Relaxed structures: In8PAs7

Biaxial strain was applied to In8PAs7 in the (110) plane. Positive strain is tensile. The atoms and the rest of the lattice relaxed, so that the only stress is the imposed one.

In8PAs7 (I-42m), -0.75% biaxial strain in the (110) plane, relaxed in PBEsol (Quantum ESPRESSO):
{"group": "Fmm2", "cell": {"a": 8.513, "b": 8.627, "c": 24.038}, "sites": [["As", "4a", 0, 0, 0.2509], ["As", "4a", 0, 0, 0.7485], ["As", "4a", 0, 0, 0.9996], ["As", "8b", 0.25, 0.25, 0.1236], ["As", "8b", 0.25, 0.25, 0.3758], ["In", "8c", 0, 0.2445, 0.4395], ["In", "8c", 0, 0.2472, 0.1872], ["In", "8d", 0.2448, 0, 0.5611], ["In", "8d", 0.2471, 0, 0.8134], ["P", "4a", 0, 0, 0.4998]]}

In8PAs7 (I-42m), +0.75% biaxial strain in the (110) plane, relaxed in PBEsol (Quantum ESPRESSO):
{"group": "Fmm2", "cell": {"a": 8.528, "b": 8.641, "c": 24.401}, "sites": [["As", "4a", 0, 0, 0.2508], ["As", "4a", 0, 0, 0.7486], ["As", "4a", 0, 0, 0.9996], ["As", "8b", 0.25, 0.25, 0.1236], ["As", "8b", 0.25, 0.25, 0.3758], ["In", "8c", 0, 0.2445, 0.4394], ["In", "8c", 0, 0.2474, 0.1872], ["In", "8d", 0.2448, 0, 0.5611], ["In", "8d", 0.2473, 0, 0.8134], ["P", "4a", 0, 0, 0.4998]]}

In8PAs7 (I-42m), +1.5% biaxial strain in the (110) plane, relaxed in PBEsol (Quantum ESPRESSO):
{"group": "Fmm2", "cell": {"a": 8.485, "b": 8.706, "c": 24.583}, "sites": [["As", "4a", 0, 0, 0.2505], ["As", "4a", 0, 0, 0.7485], ["As", "4a", 0, 0, 0.9993], ["As", "8b", 0.25, 0.25, 0.1234], ["As", "8b", 0.25, 0.25, 0.3756], ["In", "8c", 0, 0.2444, 0.4397], ["In", "8c", 0, 0.2476, 0.1874], ["In", "8d", 0.245, 0, 0.5614], ["In", "8d", 0.2474, 0, 0.8136], ["P", "4a", 0, 0, 0.4996]]}

In8PAs7 (I-42m), +1.5% biaxial strain in the (110) plane, other dimensions held, relaxed in PBEsol (Quantum ESPRESSO):
{"group": "Fmm2", "cell": {"a": 8.577, "b": 8.706, "c": 24.583}, "sites": [["As", "4a", 0, 0, 0.2507], ["As", "4a", 0, 0, 0.7487], ["As", "4a", 0, 0, 0.9996], ["As", "8b", 0.25, 0.25, 0.1236], ["As", "8b", 0.25, 0.25, 0.3758], ["In", "8c", 0, 0.2446, 0.4395], ["In", "8c", 0, 0.2476, 0.1872], ["In", "8d", 0.2449, 0, 0.5612], ["In", "8d", 0.2475, 0, 0.8134], ["P", "4a", 0, 0, 0.4998]]}
